Crystal record: SrCaNi2C2 (Fmmm)

SrCaNi2C2 was derived from CaNiN (P42/mmc) by replacing N by C, then replacing 50% of the Ca by Sr in an ordered pattern.

How was it computed?
Structure relaxed by r2SCAN in our DFT code. Relaxed separately: the hybrid HSE06 (our DFT code) and PBEsol (our DFT code).

Computing times, on virtual CPUs of a shared AMD EPYC server
Method | k-points | One run
r2SCAN (our DFT code) | 6×6×6 | 64 s on 1 CPU
r2SCAN (VASP) | 6×6×6 | not given
PBEsol (our DFT code) | 6×6×6 | 46 s on 1 CPU
v2-sregTM (VASP) | 6×6×6 | not given
revTPSS (VASP) | 6×6×6 | not given
HSE06 (our DFT code) | 6×6×6 | 57 s on 8 CPUs
One run is the wall time to compute the 12-atom cell from scratch, at fixed geometry with those k-points, plus any analysis of its bands, orbitals and charges, which differs between methods.

The properties listed below are for a state with no moment on Ni. The formation energy's elemental references include diamond-cubic C. HSE06 tends to make a metal's bands too wide and its moments too large, so a GGA is often nearer to measurement. The density of states is a broadened average over interpolated bands, and can be 20% or more from the value at the Fermi level itself.

Where are the atoms?
data_SrCaNi2C2
_symmetry_space_group_name_H-M 'Fmmm'
_symmetry_Int_Tables_number 69
_cell_length_a 7.204
_cell_length_b 7.21
_cell_length_c 15.524
_cell_angle_alpha 90
_cell_angle_beta 90
_cell_angle_gamma 90
loop_
_atom_site_label
_atom_site_fract_x
_atom_site_fract_y
_atom_site_fract_z
C1 0.25 0 0.25
C2 0 0.2372 0
Sr1 0 0 0.3761
Ca1 0 0 0.1259
Ni1 0.25 0.25 0.25
Ni2 0.25 0.25 0

What is known of its stability?
At 0 K, r2SCAN finds no imaginary vibration at the zone centre, though the machine-learned potential PET-OMat-S finds it unstable, with imaginary vibration at the zone centre (down to 33i cm⁻¹). Its r2SCAN energy of mixing from CaNiC and SrNiC in the P42/mmc structure is +12 meV/atom.

What does the calculation predict?
Property | Method and value
Formation energy (eV/atom) | r2SCAN gives −0.011, HSE06 gives 0.143, PBEsol gives 0.076
Volume per atom (Å³) | r2SCAN gives 16.80, HSE06 gives 16.81, PBEsol gives 16.41
Bulk modulus (GPa) | PBEsol gives 97
Density of states within 0.4 eV of E_F (states/eV per atom) | r2SCAN gives 0.41, HSE06 gives 0.31, PBEsol gives 0.45

It has no band gap in r2SCAN, and the states at the Fermi level are mainly C p and Ni d. It has none in HSE06 either. Local-orbital BLYP in the program SIESTA disagrees on the formation energy, giving −0.156 eV/atom.